Tetragonal Sc6Co3NiZn2 from first principles

Sc6Co3NiZn2 was built from Sc3Co2Zn (P4/mmm) by replacing 25% of the Co by Ni in an ordered pattern.

We optimised the atoms and lattice with plane-wave PBEsol, keeping the symmetry. For comparison we relaxed it with the hybrid HISS and the machine-learned potential PET-OMat-S.

Computing times, on virtual CPUs of a shared AMD EPYC server
Method | k-points | One run
PBEsol | 7×7×7 | 2.5 min on 1 CPU
r2SCAN | 7×7×7 | 2.7 min on 1 CPU
HISS | 7×7×7 | 3.3 min on 16 CPUs
PET-OMat-S | n/a | under 1 s on 1 CPU
One run is the wall time to compute the 12-atom cell from scratch, at fixed geometry with those k-points, plus any analysis of its bands, orbitals and charges, which differs between methods.

HISS tends to make a metal's bands too wide and its moments too large, so a GGA is often nearer to measurement. HISS is a doubly range-separated hybrid on PBE, with exact exchange only at middle range. The density of states is a broadened average over interpolated bands, and can be 20% or more from the value at the Fermi level itself. Bulk Sc6Co3NiZn2 was computed with parallel spins. At its relaxed geometry under PBEsol, one antiparallel start ends within 15 meV per magnetic atom, so the true order is left open.

data_Sc6Co3NiZn2
_symmetry_space_group_name_H-M 'I4mm'
_symmetry_Int_Tables_number 107
_cell_length_a 4.42
_cell_length_b 4.42
_cell_length_c 19.411
_cell_angle_alpha 90
_cell_angle_beta 90
_cell_angle_gamma 90
loop_
_atom_site_label
_atom_site_fract_x
_atom_site_fract_y
_atom_site_fract_z
Sc1 0 0.5 0.4994
Sc2 0 0.5 0.1571
Sc3 0 0.5 0.3434
Ni1 0 0 0.0792
Co1 0 0 0.5813
Co2 0 0 0.4197
Co3 0 0 0.9198
Zn1 0 0 0.2507
Zn2 0 0 0.7496

Property | Method and value
Formation energy (eV/atom) | PBEsol gives −0.394, PET-OMat-S gives −0.391
Spin moment per atom (μB) | PBEsol gives 0.05, HISS gives 0.19
Volume per atom (Å³) | PBEsol gives 15.80, PET-OMat-S gives 16.51
Bulk modulus (GPa) | PBEsol gives 106, PET-OMat-S gives 93
Density of states within 0.4 eV of E_F (states/eV per atom) | PBEsol gives 0.64, HISS gives 0.39

It has no band gap in PBEsol, and the states at the Fermi level are mainly Sc d and Co d. It has none in HISS either.

At 0 K, PBEsol finds no imaginary vibration at the zone centre.